Computed properties of ScSbRu2O6 (C2/m)

ScSbRu2O6 was derived from ScBiRu2O6 (C2/m; itself made from BiFeO3 by substitution) by replacing Bi by Sb.

Method
VASP relaxed the cell in r2SCAN, with PBE PAW potentials (O, Sc_sv, Ru_pv, Sb), a 520 eV cutoff, Gaussian smearing of 0.1 eV. A copy was also relaxed with PBEsol (GPAW) and the machine-learned potential MACE-MPA-0.

Computing times, on virtual CPUs of a shared AMD EPYC server
Method | k-points | One run
r2SCAN (VASP) | 8×8×4 | not given
r2SCAN (GPAW) | 8×8×4 | 9.2 min on 8 CPUs
PBEsol (GPAW) | 8×8×4 | 3.7 min on 8 CPUs
mBEEF (VASP) | 8×8×4 | not given
MACE-MPA-0 | n/a | under 1 s on 1 CPU
PBEsol+DMFT (w2dynamics) | 10×10×4 | not given
One run is the wall time to compute the 10-atom cell from scratch, at fixed geometry with those k-points, plus any analysis of its bands, orbitals and charges, which differs between methods. DMFT's k-points and times are for primitive cells, which can have fewer atoms, and one run covers its bands and all the iterations of its loop.

A machine-learned potential finds that this structure, once disturbed, distorts and gains at least 342 meV per atom. The density of states is a broadened average over interpolated bands, and can be 20% or more from the value at the Fermi level itself.

Structure
data_ScSbRu2O6
_symmetry_space_group_name_H-M 'C2/m'
_symmetry_Int_Tables_number 12
_cell_length_a 4.956
_cell_length_b 6.189
_cell_length_c 7.616
_cell_angle_alpha 90
_cell_angle_beta 98.1
_cell_angle_gamma 90
loop_
_atom_site_label
_atom_site_fract_x
_atom_site_fract_y
_atom_site_fract_z
O1 0.3472 0.303 0.2624
O2 0 0.5 0
O3 0 0.5 0.5
Sc1 0 0 0.5
Ru1 0.5127 0 0.2517
Sb1 0 0 0

Properties
Method | Formation energy (eV/atom) | Volume per atom (Å³) | Bulk modulus (GPa) | Density of states at E_F (states/eV per atom)
r2SCAN | −1.308 | 11.56 | n/a | 0.56
PBEsol | −1.230 | 11.32 | n/a | 0.55
MACE-MPA-0 | −1.275 | 11.84 | 186 | n/a

It has no band gap in r2SCAN, and the states at the Fermi level are mainly Ru d. The hybrid HSE06 in the program VASP has no result, as it failed a test of convergence. Dynamical mean-field theory (PBEsol+DMFT in w2dynamics; U = 4.8 eV and J = 0.62 eV on Ru d; a static U of 8 eV on O p and 2 eV on Sb p) describes the paramagnet at 600 K. Such results depend on U and J, and some true Mott insulators stay metals. The paramagnet is a Fermi liquid. It has a mass enhancement of 1.4 and no large unscreened d moment.

Stability
At 0 K, MACE-MPA-0 finds it unstable, with imaginary vibration at the zone centre (down to 283i cm⁻¹).